Ca2CuF8 (C2/m)

The starting structure is a calculated one from the Alexandria database (agm005880380).

Method
VASP relaxed the cell in r2SCAN, with PBE PAW potentials (F, Ca_sv, Cu), a 520 eV cutoff, Gaussian smearing of 0.02 eV. That geometry also served for the hybrid HSE06 (VASP). A copy was also relaxed with PBEsol (Quantum ESPRESSO).

Computing times, on virtual CPUs of a shared Intel Xeon server
Method | k-points | One run
r2SCAN (VASP) | 4×4×6 | not given
r2SCAN (GPAW) | 4×4×6 | 6.5 min on 8 CPUs
PBEsol (Quantum ESPRESSO) | 4×4×6 | not given
r2SCAN+SOC (VASP) | 4×4×6 | not given
HSE06 (VASP) | 3×3×3 | not given
HSE12 (VASP) | 3×3×3 | not given
PBEsol+DMFT (w2dynamics) | 8×6×6 | not given
One run is the wall time to compute the 11-atom cell from scratch, at fixed geometry with those k-points, plus any analysis of its bands, orbitals and charges, which differs between methods. DMFT's k-points and times are for primitive cells, which can have fewer atoms, and one run covers its bands and all the iterations of its loop.

The spins were started parallel, and another order may lie lower.

Structure
The crystal is monoclinic (C2/m). Its primitive cell in POSCAR format:
Ca2CuF8
1.0
4.7403 -3.5943 0.0011
4.7403 3.5943 0.0011
-1.5268 0 4.168
F Ca Cu
8 2 1
Direct
0.1125 0.1125 0.7591
0.8875 0.8875 0.2409
0.4079 0.4079 0.1901
0.5921 0.5921 0.8099
0.9536 0.3082 0.2621
0.0464 0.6918 0.7379
0.6918 0.0464 0.7379
0.3082 0.9536 0.2621
0.3402 0.3402 0.6402
0.6598 0.6598 0.3598
0 0 0

Properties
Property | r2SCAN | HSE06 | PBEsol
Band gap (eV) | 0.06 | 1.17 | 0.15
Formation energy (eV/atom) | −2.879 | n/a | −2.635
Spin moment per atom (μB) | 0.09 | 0.09 | 0.09
Volume per atom (Å³) | 12.91 | n/a | 12.84
Bulk modulus (GPa) | n/a | n/a | 68
Shear modulus (GPa) | n/a | n/a | 19

The r2SCAN gap is so narrow that the bands may be crossed or inverted. The hybrid HSE12 in the program VASP disagrees on the band gap, giving 1.55 eV. Dynamical mean-field theory (PBEsol+DMFT in w2dynamics; U = 9.4 eV and J = 0.98 eV on Cu d; a static U of 12 eV on F p) describes the paramagnet at 600 K. Such results depend on U and J, and some true Mott insulators stay metals. The paramagnet is a metal whose quasiparticles are damped, so its mass enhancement is rough. It has a mass enhancement of 3.3 and unscreened d moments of up to 0.9 μB.

Stability
At 0 K, PBEsol finds no imaginary vibration at the zone centre, though PBEsol in the program VASP finds a vibration that is very soft or unstable.